Relaxed structures: TaNbO5

One point defect at a time was put into TaNbO5: Ta-on-Nb antisite; Nb interstitial. The perfect cell has 28 atoms. Its lattice was held, and the atoms relaxed.

TaNbO5 (P2/m), relaxed in r2SCAN:
{"group": "P2/m", "cell": {"a": 6.216, "b": 3.782, "c": 7.337, "beta": 90.49}, "sites": [["Nb", "2m", 0.2235, 0, 0.8804], ["O", "1c", 0, 0, 0.5], ["O", "1d", 0.5, 0, 0], ["O", "2m", 0.1129, 0, 0.139], ["O", "2m", 0.3919, 0, 0.6405], ["O", "2n", 0.196, 0.5, 0.8397], ["O", "2n", 0.2997, 0.5, 0.344], ["Ta", "2m", 0.2751, 0, 0.3824]]}

A neutral Ta-on-Nb antisite in TaNbO5 (P2/m), 28-atom cell, relaxed in r2SCAN:
28
Lattice="-6.2155 -3.7819 0.0266 6.2155 -3.7819 -0.0266 -0.032 3.7819 7.3367" pbc="T T T"
O -0.894 -3.782 0.011
O -2.812 -5.652 0.125
O -2.812 -1.912 0.125
O 0.264 -5.674 1.48
O 0.264 -1.89 1.48
O -3.995 -3.782 1.62
O 2.144 -3.782 1.567
Ta 0.094 -3.782 1.758
Ta 0.14 0 1.763
O -1.663 0 2.473
O -1.553 -3.782 2.756
Ta 2.917 -3.782 3.469
Ta 2.879 0 3.472
O 0.794 0 3.629
O 0.858 -3.782 3.664
O 2.745 -1.891 3.748
O -3.471 -1.891 3.774
O -0.374 -1.864 5.136
O -0.374 1.864 5.136
O -2.304 0 5.241
Ta -0.299 -3.782 5.327
O 3.896 0 5.282
Nb -0.139 0 5.511
O -4.769 0 6.301
O 1.556 0 6.286
Nb -3.079 0 7.084
O 5.325 0 7.242
Nb 3.294 0 7.256

A neutral Nb interstitial in TaNbO5 (P2/m), 28-atom cell, spin-polarized, relaxed in r2SCAN:
{"group": "C2/m", "cell": {"a": 12.431, "b": 7.564, "c": 9.575, "beta": 129.98}, "sites": [["Nb", "2c", 0, 0, 0.5], ["Nb", "8j", 0.079, 0.2616, 0.3731], ["O", "4g", 0, 0.2881, 0], ["O", "4h", 0, 0.2846, 0.5], ["O", "4i", 0.0716, 0, 0.3539], ["O", "4i", 0.0908, 0.5, 0.3308], ["O", "4i", 0.1929, 0, 0.1134], ["O", "4i", 0.2192, 0, 0.7796], ["O", "8j", 0.1275, 0.2727, 0.8622], ["O", "8j", 0.238, 0.2298, 0.3576], ["Ta", "8j", 0.1978, 0.252, 0.1216]]}

A neutral Nb interstitial in TaNbO5 (P2/m), 28-atom cell, spin-polarized, relaxed in PBEsol (doubtful):
{"group": "C2/m", "cell": {"a": 12.388, "b": 7.557, "c": 9.561, "beta": 129.95}, "sites": [["Nb", "2c", 0, 0, 0.5], ["Nb", "8j", 0.0791, 0.262, 0.3725], ["O", "4g", 0, 0.2884, 0], ["O", "4h", 0, 0.2831, 0.5], ["O", "4i", 0.0725, 0, 0.3572], ["O", "4i", 0.0918, 0.5, 0.33], ["O", "4i", 0.1931, 0, 0.1131], ["O", "4i", 0.2135, 0, 0.771], ["O", "8j", 0.1271, 0.2723, 0.8622], ["O", "8j", 0.2384, 0.2281, 0.3582], ["Ta", "8j", 0.1987, 0.2519, 0.1229]]}
